ZnGa2GeO6 (P-3m1)

The starting structure is that of InGaO3 (P6_3/mmc), with In replaced by equal parts of Zn and Ge in one ordered arrangement.

How was it computed?
r2SCAN+D3(BJ): meta-GGA DFT (our DFT code), gave the structure
HSE06+D3(BJ): hybrid DFT (our DFT code), at the r2SCAN+D3(BJ) geometry

Computing times, on virtual CPUs of a shared AMD EPYC server
Method | k-points | One run
r2SCAN+D3(BJ) (our DFT code) | 9×9×2 | 25 s on 1 CPU
r2SCAN+D3(BJ)-ATM (our DFT code) | 9×9×2 | 12 s on 1 CPU
HLE17 (VASP) | 9×9×2 | not given
HISS (our DFT code) | 5×5×1 | 26 s on 1 CPU
HSE06+D3(BJ) (our DFT code) | 7×7×2 | 34 s on 2 CPUs
One run is the wall time to compute the 10-atom cell from scratch, at fixed geometry with those k-points, plus any analysis of its bands, orbitals and charges, which differs between methods. Semilocal runs correct the energies, forces and stresses of HSE06+D3(BJ) (our DFT code) for a coarse k-mesh, and a single run's time leaves them out.

For the thermal conductivity, force constants were fitted to randomly displaced supercells, with k-meshes of their own, for the phonons' Boltzmann equation with three-phonon, four-phonon and isotope scattering. The crystal is perfect, ordered and at its 0 K volume, and conduction and scattering by electrons are left out. With r2SCAN or PBEsol, half of about 90 measured crystals came within a fifth and nine in ten within a factor of 2, not counting the softest and most anharmonic, for which no value is given. In about ten layered crystals, r2SCAN with dispersion was typically 40% too high along the layers, and 0.8 to 2.2 times the measured value across them. A learned potential lacks long-range dipole forces, and is typically 10 to 25% from DFT. The HSE06+D3(BJ) k-mesh is coarse, which can put its gap about 0.05 eV off.

Where are the atoms?
data_ZnGa2GeO6
_symmetry_space_group_name_H-M 'P-3m1'
_symmetry_Int_Tables_number 164
_cell_length_a 3.012
_cell_length_b 3.012
_cell_length_c 13.953
_cell_angle_alpha 90
_cell_angle_beta 90
_cell_angle_gamma 120
loop_
_atom_site_label
_atom_site_fract_x
_atom_site_fract_y
_atom_site_fract_z
O1 0.3333 0.6667 0.419
O2 0.3333 0.6667 0.0645
O3 0 0 0.243
Zn1 0 0 0.5
Ga1 0.3333 0.6667 0.2918
Ge1 0 0 0

What does the calculation predict?
Method | Band gap (eV) | Formation energy (eV/atom) | Volume per atom (Å³) | Mean lattice thermal conductivity at 300 K (W/(m K))
r2SCAN+D3(BJ) | 0.14 | −1.780 | 10.96 | 13.9
HSE06+D3(BJ) | 1.27 | n/a | n/a | n/a

The r2SCAN+D3(BJ) gap is so narrow that the bands may be crossed or inverted. The hybrid HISS in our DFT code disagrees on the band gap, giving 2.12 eV.

What is known of its stability?
At 0 K, r2SCAN+D3(BJ) finds no imaginary vibration at the zone centre.